Relaxed structures: W2N3

Hydrostatic pressure was applied to W2N3. The atoms and the lattice relaxed at each pressure.

W2N3 (P63/mmc), at 1.5 GPa, relaxed in r2SCAN+D3(BJ):
{"group": "P6_3/mmc", "cell": {"a": 2.884, "c": 15.2}, "sites": [["N", "2c", "1/3", "2/3", 0.25], ["N", "4f", "1/3", "2/3", 0.0813], ["W", "4f", "1/3", "2/3", 0.6542]]}

W2N3 (P63/mmc), at 1.5 GPa, relaxed in rVV10:
{"group": "P6_3/mmc", "cell": {"a": 2.93, "c": 15.278}, "sites": [["N", "2c", "1/3", "2/3", 0.25], ["N", "4f", "1/3", "2/3", 0.08], ["W", "4f", "1/3", "2/3", 0.6531]]}

W2N3 (P63/mmc), at 1.5 GPa, relaxed in HSE06+D3(BJ):
{"group": "P6_3/mmc", "cell": {"a": 2.859, "c": 14.889}, "sites": [["N", "2c", "1/3", "2/3", 0.25], ["N", "4f", "1/3", "2/3", 0.0788], ["W", "4f", "1/3", "2/3", 0.653]]}

W2N3 (P63/mmc), at 3 GPa, relaxed in r2SCAN+D3(BJ):
{"group": "P6_3/mmc", "cell": {"a": 2.88, "c": 15.048}, "sites": [["N", "2c", "1/3", "2/3", 0.25], ["N", "4f", "1/3", "2/3", 0.0797], ["W", "4f", "1/3", "2/3", 0.6534]]}

W2N3 (P63/mmc), at 3 GPa, relaxed in rVV10:
{"group": "P6_3/mmc", "cell": {"a": 2.925, "c": 15.143}, "sites": [["N", "2c", "1/3", "2/3", 0.25], ["N", "4f", "1/3", "2/3", 0.0786], ["W", "4f", "1/3", "2/3", 0.6524]]}

W2N3 (P63/mmc), at 3 GPa, relaxed in HSE06+D3(BJ):
{"group": "P6_3/mmc", "cell": {"a": 2.856, "c": 14.794}, "sites": [["N", "2c", "1/3", "2/3", 0.25], ["N", "4f", "1/3", "2/3", 0.0778], ["W", "4f", "1/3", "2/3", 0.6525]]}

W2N3 (P63/mmc), at 4.5 GPa, relaxed in r2SCAN+D3(BJ):
{"group": "P6_3/mmc", "cell": {"a": 2.876, "c": 14.927}, "sites": [["N", "2c", "1/3", "2/3", 0.25], ["N", "4f", "1/3", "2/3", 0.0785], ["W", "4f", "1/3", "2/3", 0.6528]]}

W2N3 (P63/mmc), at 4.5 GPa, relaxed in rVV10:
{"group": "P6_3/mmc", "cell": {"a": 2.92, "c": 15.032}, "sites": [["N", "2c", "1/3", "2/3", 0.25], ["N", "4f", "1/3", "2/3", 0.0775], ["W", "4f", "1/3", "2/3", 0.6519]]}

W2N3 (P63/mmc), at 4.5 GPa, relaxed in HSE06+D3(BJ):
{"group": "P6_3/mmc", "cell": {"a": 2.852, "c": 14.715}, "sites": [["N", "2c", "1/3", "2/3", 0.25], ["N", "4f", "1/3", "2/3", 0.077], ["W", "4f", "1/3", "2/3", 0.6521]]}

W2N3 (P63/mmc), at 6 GPa, relaxed in r2SCAN+D3(BJ):
{"group": "P6_3/mmc", "cell": {"a": 2.872, "c": 14.827}, "sites": [["N", "2c", "1/3", "2/3", 0.25], ["N", "4f", "1/3", "2/3", 0.0774], ["W", "4f", "1/3", "2/3", 0.6522]]}

W2N3 (P63/mmc), at 6 GPa, relaxed in rVV10:
{"group": "P6_3/mmc", "cell": {"a": 2.916, "c": 14.939}, "sites": [["N", "2c", "1/3", "2/3", 0.25], ["N", "4f", "1/3", "2/3", 0.0765], ["W", "4f", "1/3", "2/3", 0.6514]]}

W2N3 (P63/mmc), at 6 GPa, relaxed in HSE06+D3(BJ):
{"group": "P6_3/mmc", "cell": {"a": 2.848, "c": 14.642}, "sites": [["N", "2c", "1/3", "2/3", 0.25], ["N", "4f", "1/3", "2/3", 0.0762], ["W", "4f", "1/3", "2/3", 0.6517]]}
